Orthorhombic EuBi2Ta2O9 from first principles

The starting structure is that of SrBi2Ta2O9 (Aea2), with Sr replaced by Eu.

Method
VASP relaxed the atoms and the lattice in PBE+U, with PBE PAW potentials (O, Eu, Ta_pv, Bi), a 520 eV cutoff, Gaussian smearing of 0.05 eV, U = 6 eV on Eu f and 4×4×4 k-points along the computed cell's own vectors. The spins are collinear and spin–orbit coupling is left out, so no moment has an orbital part. An atom's moment is the part within a sphere round it, so the atoms' moments needn't add up to the cell's. In a test, a search of spin orders like the one below ended with antiparallel spins for three in four known antiferromagnets, and with parallel ones for seven in eight ferromagnets.

Computing times, on virtual CPUs of a shared Intel Xeon server
Method | k-points | Work | Runs | Total CPU time
PBE+U (VASP) | 4×4×4 | 1 cell of 28 atoms, relaxed | 14 | 21 h
A total includes any relaxation, mostly from another method's geometry, and further runs for band edges, spin states, other properties or references, whose cells and meshes can differ.

A machine-learned potential finds that the relaxed structure, once disturbed, distorts and gains about 6 meV per atom or more. The PBE+U formation energy is against the pure elements, each relaxed by the same method. It includes the fitted corrections of Wang et al. (2021) that the Materials Project uses: −0.687 eV for each O. In a test on known compounds, such values lay typically 0.05 eV per atom from measured enthalpies, and over 0.18 in one case of ten. It doesn't show whether the crystal is stable against other compounds.

Structure
The crystal is orthorhombic, Aea2 (No. 41), with a = 5.591 Å, b = 25.596 Å, c = 5.623 Å. These and the sites are of the conventional cell, and the computed one has 28 atoms.

Element | Site | Position | Spin moment in PBE+U (μB)
O | 8b | 0.0453, 0.1564, 0.4618 | 0.00
O | 8b | 0.2632, 0.2510, 0.2956 | 0.00
O | 4a | 0, 0, 0.4644 | −0.02
O | 8b | 0.2725, 0.4217, 0.2008 | −0.01
O | 8b | 0.2712, 0.0720, 0.2421 | −0.01
Eu | 4a | 0, 0, 0.9883 | 6.71
Ta | 8b | 0.0027, 0.0827, 0.4821 | 0.01
Bi | 8b | 0.0249, 0.2005, 0.0880 | 0.00

Results
Net spin moment of the 28-atom cell: PBE+U gives 14.00 μB
Formation energy: PBE+U gives −2.834 eV/atom
Volume: PBE+U gives 14.37 Å³ per atom

In PBE+U the state given has parallel spins, and a gap at the computed k-points. Its spins started with sizes of 7 μB on Eu. The crystal was first relaxed from a start with parallel spins, and one other pattern of signs was then tried at that geometry. The first state is the one given. The other had antiparallel spins that cancel, and lay within 1 meV per atom of Eu of it, above or below. So small a difference leaves the true order open. The relaxation kept the symmetry of the atoms and their starting spins. Any distortions of under 0.02 Å were then averaged out.